Cubic LuTbCr4 from first principles

This crystal was built from LuDyFe4 (F-43m; itself made from DyFe2 by substitution) by replacing Dy by Tb, then replacing Fe by Cr.

Structure relaxed by PBEsol in the program VASP. Relaxed separately: the machine-learned potential SevenNet-0.

Computing times, on virtual CPUs of a shared server
Method | k-points | One run
PBEsol (VASP) | 9×9×9 | 2.9 min on 16 CPUs
SevenNet-0 | n/a | under 1 s on 1 CPU
One run is the wall time to compute the 6-atom cell from scratch, at fixed geometry with those k-points, plus any analysis of its bands, orbitals and charges, which differs between methods.

The density of states is a broadened average over interpolated bands, and can be 20% or more from the value at the Fermi level itself. PBEsol: Without U the 4f levels lie too near the Fermi level. Bulk LuTbCr4 was computed with one antiparallel order, which can lower its symmetry. At its relaxed geometry under PBEsol, the parallel order ends within 15 meV per magnetic atom, so the true order is left open.

Formation energy (eV/atom): PBEsol gives 0.311, SevenNet-0 gives 0.144
Spin moment per atom (μB): PBEsol gives 1.14
Volume per atom (Å³): PBEsol gives 15.32, SevenNet-0 gives 16.74
Bulk modulus (GPa): SevenNet-0 gives 86
Density of states at E_F (states/eV per atom): PBEsol gives 2.19

It has no band gap in PBEsol, and the states at the Fermi level are mainly Tb f and Cr d.

At 0 K, SevenNet-0 finds no imaginary vibration in a supercell of 48 atoms. In PBEsol it is unstable against its elements.

The crystal is cubic, F-43m (No. 216), with a = 7.164 Å. Its sites are Cr 16e (0.125, 0.125, 0.625); Tb 4a (0, 0, 0); Lu 4c (1/4, 1/4, 1/4).